ZrRuNiIn (F-43m)

The starting structure is a calculated one from the Open Quantum Materials Database.

Method
We optimised the atoms and lattice with plane-wave r2SCAN in our DFT code, keeping the symmetry. For comparison we relaxed it with the hybrid HSE06 (our DFT code).

Computing times, on virtual CPUs of a shared AMD EPYC server
Method | k-points | One run
r2SCAN (our DFT code) | 10×10×10 | 36 s on 1 CPU
r2SCAN+rVV10 (our DFT code) | 10×10×10 | 24 s on 1 CPU
HSE06 (our DFT code) | 8×8×8 | 44 s on 4 CPUs
PBEsol+DMFT (w2dynamics) | 16×16×16 | not given
One run is the wall time to compute the 4-atom cell from scratch, at fixed geometry with those k-points, plus any analysis of its bands, orbitals and charges, which differs between methods. DMFT's k-points and times are for primitive cells, which can have fewer atoms, and one run covers its bands and all the iterations of its loop.

The properties listed below are for a state with no moment on Ni. The plasma energy is the unscreened one, from the bands' slopes on the Fermi surface, which was sampled on a fine grid of its own, and not on the k-mesh. It is not the plasmon's energy, which is shifted by transitions between bands. Among metals that have been measured, Drude fits to optical data mostly come within 10% of such values for simple and noble metals. They are up to about 40% lower for transition metals and their compounds, and lower still for strongly correlated ones. The product ρλ of resistivity and mean free path follows from the Fermi surface alone, which was sampled on a fine grid of its own, and not on the k-mesh. It assumes one mean free path λ for all electrons, and gives neither ρ nor λ by itself. The smaller it is, the less resistivity a thin film's or wire's surfaces add. As a guide to real films it is rough: among metals that have been measured, fits to resistivity against thickness match it for some, and are larger for most, at times tenfold. HSE06 tends to make a metal's bands too wide and its moments too large, so a GGA is often nearer to measurement.

Structure
Cubic, F-43m (No. 216), with a = 6.381 Å
Ni 4c (1/4, 1/4, 1/4)
Zr 4a (0, 0, 0)
Ru 4d (1/4, 1/4, 3/4)
In 4b (0, 0, 1/2)

Properties
Property | r2SCAN | HSE06
Formation energy (eV/atom) | −0.405 | −0.464
Volume per atom (Å³) | 16.24 | 16.14
Drude plasma energy (mean over directions), in eV | 4.38 | n/a
Resistivity times mean free path, ρλ (mean over directions), in 10⁻¹⁶ Ω m² | 10.2 | n/a

It has no band gap in r2SCAN, and the states at the Fermi level are mainly Ni d, Ru d and Zr d. It has none in HSE06 either. Dynamical mean-field theory (PBEsol+DMFT in w2dynamics; U = 8.5 eV and J = 0.93 eV on Ni d; U = 4.7 eV and J = 0.62 eV on Ru d) describes the paramagnet at 600 K. Such results depend on U and J. The paramagnet is a Fermi liquid. It has a mass enhancement of 1.3 and no large unscreened d moment.

Stability
At 0 K, BEEF-vdW in the program VASP finds no imaginary vibration at the zone centre.